Tetragonal WPdSi2 from first principles

WPdSi2 was derived from RuPdSi2 (P4/mmm; itself made from RuSi by substitution) by replacing Ru by W.

Method
r2SCAN: meta-GGA DFT (our DFT code), gave the structure
PBEsol: plane-wave DFT (our DFT code), relaxed for itself

Computing times, on virtual CPUs of a shared AMD EPYC server
Method | k-points | One run
r2SCAN (our DFT code) | 13×13×6 | 29 s on 1 CPU
r2SCAN (VASP) | 13×13×6 | not given
PBEsol (our DFT code) | 13×13×6 | 16 s on 1 CPU
rSCAN (Quantum ESPRESSO) | 13×13×6 | not given
HSE06 (our DFT code) | 11×11×5 | 38 s on 2 CPUs
HSEsol (our DFT code) | 11×11×5 | 35 s on 2 CPUs
One run is the wall time to compute the 4-atom cell from scratch, at fixed geometry with those k-points, plus any analysis of its bands, orbitals and charges, which differs between methods.

The plasma energy is the unscreened one, from the bands' slopes on the Fermi surface, which was sampled on a fine grid of its own, and not on the k-mesh. It is not the plasmon's energy, which is shifted by transitions between bands. Among metals that have been measured, Drude fits to optical data mostly come within 10% of such values for simple and noble metals. They are up to about 40% lower for transition metals and their compounds, and lower still for strongly correlated ones. The mean over directions is a root mean square, and can be far from the value in any one direction: here the values in the basal plane and along c differ by a factor of up to 1.8. Spin-orbit coupling can matter with W: in tests on metals with 5d elements, it lowered the plasma energy by 5% typically and 17% at most. The product ρλ of resistivity and mean free path follows from the Fermi surface alone, which was sampled on a fine grid of its own, and not on the k-mesh. It assumes one mean free path λ for all electrons, and gives neither ρ nor λ by itself. The smaller it is, the less resistivity a thin film's or wire's surfaces add. As a guide to real films it is rough: among metals that have been measured, fits to resistivity against thickness match it for some, and are larger for most, at times tenfold. The mean over directions is a harmonic one, and can be far from the value in any one direction: here the values in the basal plane and along c differ by a factor of up to 2.2. Spin-orbit coupling can matter with W: in tests on W and Pt, it raised ρλ by 10 to 25%.

Structure
The crystal is tetragonal (P4/mmm). Its primitive cell in JSON:
{"lattice_angstrom": [[3.0888, 0.0, 0.0], [0.0, 3.0888, 0.0], [0.0, 0.0, 5.8593]], "species": ["Si", "Si", "W", "Pd"], "fractional": [[0.5, 0.5, 0.2333], [0.5, 0.5, 0.7667], [0.0, 0.0, 0.0], [0.0, 0.0, 0.5]]}

Properties
Property | Method and value
Formation energy (eV/atom) | r2SCAN gives −0.065, PBEsol gives −0.221
Volume per atom (Å³) | r2SCAN gives 13.98, PBEsol gives 13.84
Drude plasma energy (mean over directions), in eV | r2SCAN gives 5.37, PBEsol gives 5.38
Resistivity times mean free path, ρλ (mean over directions), in 10⁻¹⁶ Ω m² | r2SCAN gives 12.0, PBEsol gives 11.4

It has no band gap in r2SCAN. It has none in HSE06 or HSEsol either.

Stability
At 0 K, PBEsol finds an imaginary vibration in a supercell of 128 atoms, which may only come from too few k-points, though SG4 in the program VASP finds no imaginary vibration at the zone centre.